Dy2Mn14In3 (R-3)

The starting structure is that of Pr2Co14Al3 (R-3m), with Pr replaced by Dy, Co replaced by Mn, and Al replaced by In.

VASP relaxed the atoms and the lattice in PBE, with PBE PAW potentials (Mn_pv, In_d, Dy_3), a 520 eV cutoff, Gaussian smearing of 0.1 eV and 4×4×4 k-points along the computed cell's own vectors. The spins are collinear and spin–orbit coupling is left out, so no moment has an orbital part. An atom's moment is the part within a sphere round it, so the atoms' moments needn't add up to the cell's. In a test, such moments on V to Ni lay typically 0.2 to 0.4 μB from measured ordered moments. In a test, a search of spin orders like the one below ended with antiparallel spins for three in four known antiferromagnets, and with parallel ones for seven in eight ferromagnets.

Computing times, on virtual CPUs of a shared server
Method | k-points | Work | Runs | Total CPU time
PBE (VASP) | 4×4×4 | 1 cell of 19 atoms, relaxed | 13 | 9.4 h
A total includes any relaxation, mostly from another method's geometry, and further runs for band edges, spin states, other properties or references, whose cells and meshes can differ.

The relaxed crystal lies within 0.1 Å of the higher symmetry R-3m. In a test of crystals so near a higher symmetry, about one in twenty had stopped over 1 meV per atom short of its minimum. The 4f electrons of Dy are frozen in the core, as in Dy³⁺, so no computed moment includes theirs. By Hund's rules the free ion has 10 μB, from spin and orbit together, and a crystal's field can lower that. The PBE formation energy is against the pure elements, each relaxed by the same method, and has no fitted corrections. In a test on known compounds, such values lay typically 0.05 eV per atom from measured enthalpies, and over 0.18 in one case of ten.

Net spin moment of the 19-atom cell, without the 4f electrons of Dy: PBE gives 0.06 μB
Formation energy: PBE gives 0.207 eV/atom
Volume: PBE gives 16.06 Å³ per atom

In PBE the state given has antiparallel spins that cancel, and no gap or one of under 0.1 eV. Its spins started with sizes of 4 μB on Mn. The crystal was first relaxed from a start with parallel spins, and two other patterns of signs were then tried at that geometry. The lower lay 22 meV per atom of Mn below the first state, so it was relaxed in its turn and is the one given. The first had antiparallel spins that don't cancel, with a net moment of 20.28 μB for this cell. An order that wasn't tried may lie lower. The relaxation kept the symmetry of the atoms and their starting spins. Any distortions of under 0.02 Å were then averaged out. The crystal started in the space group R-3m and ended in R-3. That change may belong to this one state at 0 K, and need not be seen in a sample.

As the formation energy is positive, the crystal is unstable against its elements in this method.

The crystal is trigonal (R-3). Its 19-atom cell in fractional coordinates:
a, b, c = 6.814, 6.814, 6.814 Å; α, β, γ = 80.72°, 80.72°, 80.72°
Mn 0.3059 0.9949 0.6954
Mn 0.6954 0.3059 0.9949
Mn 0.9949 0.6954 0.3059
Mn 0.3046 0.6941 0.0051
Mn 0.0051 0.3046 0.6941
Mn 0.6941 0.0051 0.3046
Mn 0.3573 0.8 0.3481
Mn 0.3481 0.3573 0.8
Mn 0.8 0.3481 0.3573
Mn 0.6427 0.2 0.6519
Mn 0.6519 0.6427 0.2
Mn 0.2 0.6519 0.6427
Mn 0.9171 0.9171 0.9171
Mn 0.0829 0.0829 0.0829
In 0 0.5 0
In 0 0 0.5
In 0.5 0 0
Dy 0.6597 0.6597 0.6597
Dy 0.3403 0.3403 0.3403

Spin moments in μB, without the 4f electrons of Dy, in the same order of atoms:
PBE: 3.04 3.04 3.04 −3.03 −3.03 −3.03 2.22 2.22 2.22 −2.21 −2.21 −2.21 3.00 −2.99 0.00 0.00 0.00 0.10 −0.10